Relaxed structures: Ni2VS4

In Ni2VS4, one Ni atom in 8 (4-fold site) was replaced by Fe, In or Pt. All runs used one cell of 28 atoms, in which the atoms and the lattice relaxed.

Ni2VS4 (Imma), spin-polarized, relaxed in PBEsol:
{"group": "Imma", "cell": {"a": 6.409, "b": 6.895, "c": 9.475}, "sites": [["Ni", "4a", 0, 0, 0], ["Ni", "4e", 0, 0.25, 0.6313], ["S", "8h", 0, 0.0057, 0.2423], ["S", "8i", 0.237, 0.25, 0.0043], ["V", "4c", 0.25, 0.25, 0.25]]}

Fe substituting for Ni (4-fold site) in Ni2VS4 (Imma), 1 in 8, spin-polarized, relaxed in PBEsol:
28
Lattice="-6.4576 0 0 0 -6.8966 0 0 0 9.3956" pbc="T T T"
S -4.924 -5.172 0.068
S -1.534 -5.172 0.068
Ni 0 -3.345 0.104
Ni 0 -0.103 0.104
Fe -3.229 -5.172 1.263
V -5.039 -1.724 2.167
V -1.419 -1.724 2.167
S 0 -3.448 2.374
S -3.229 -3.347 2.371
S -3.229 -0.102 2.371
S 0 0 2.374
Ni 0 -5.172 3.574
S -4.741 -1.724 4.564
S -1.716 -1.724 4.564
Ni -3.229 -6.892 4.671
Ni -3.229 -3.453 4.671
S -4.726 -5.172 4.784
S -1.732 -5.172 4.784
Ni 0 -1.724 5.874
S -3.229 -6.82 6.951
S -3.229 -3.525 6.951
V -4.869 -5.172 7.111
V -1.588 -5.172 7.111
S 0 -6.883 7.166
S 0 -3.462 7.166
Ni -3.229 -1.724 8.058
S -4.856 -1.724 9.355
S -1.601 -1.724 9.355

In substituting for Ni (4-fold site) in Ni2VS4 (Imma), 1 in 8, spin-polarized, relaxed in PBEsol:
28
Lattice="-6.4965 0 0 0 -6.8829 0 0 0 9.8238" pbc="T T T"
Ni 0 -3.349 0.441
Ni 0 -0.093 0.441
In -3.248 -5.162 1.31
V -5.134 -1.721 2.232
V -1.362 -1.721 2.232
S 0 -3.435 2.629
S 0 -0.007 2.629
S -3.248 -3.156 2.666
S -3.248 -0.286 2.666
Ni 0 -5.162 3.807
S -4.78 -1.721 4.781
S -1.717 -1.721 4.781
Ni -3.248 -3.43 4.944
Ni -3.248 -0.012 4.944
S -4.723 -5.162 4.999
S -1.774 -5.162 4.999
Ni 0 -1.721 6.042
S -3.248 -6.823 7.241
S 0 -6.814 7.178
S -3.248 -3.501 7.241
S 0 -3.511 7.178
V -4.975 -5.162 7.296
V -1.521 -5.162 7.296
Ni -3.248 -1.721 8.485
S -5.173 -5.162 9.646
S -1.323 -5.162 9.646
S -4.946 -1.721 9.804
S -1.55 -1.721 9.804

Pt substituting for Ni (4-fold site) in Ni2VS4 (Imma), 1 in 8, spin-polarized, relaxed in PBEsol:
28
Lattice="-6.463 0 0 0 -6.9153 0 0 0 9.5096" pbc="T T T"
S -4.93 -1.729 0.079
S -1.533 -1.729 0.079
Pt -3.231 -5.186 1.214
S 0 -3.404 2.273
S 0 -0.054 2.273
V -4.902 -1.729 2.399
V -1.561 -1.729 2.399
S -3.231 -3.368 2.611
S -3.231 -0.09 2.611
Ni 0 -5.186 3.412
S -4.83 -5.186 4.723
S -1.633 -5.186 4.723
S -4.736 -1.729 4.771
S -1.727 -1.729 4.771
Ni -3.231 -6.83 4.904
Ni -3.231 -3.543 4.904
Ni 0 -1.729 6.02
V -4.694 -5.186 6.927
V -1.769 -5.186 6.927
S -3.231 -6.893 7.162
S 0 -6.817 7.181
S 0 -3.556 7.181
S -3.231 -3.48 7.162
Ni -3.231 -1.729 8.328
S -5.011 -5.186 9.325
S -1.452 -5.186 9.325
Ni 0 -3.416 9.479
Ni 0 -0.042 9.479
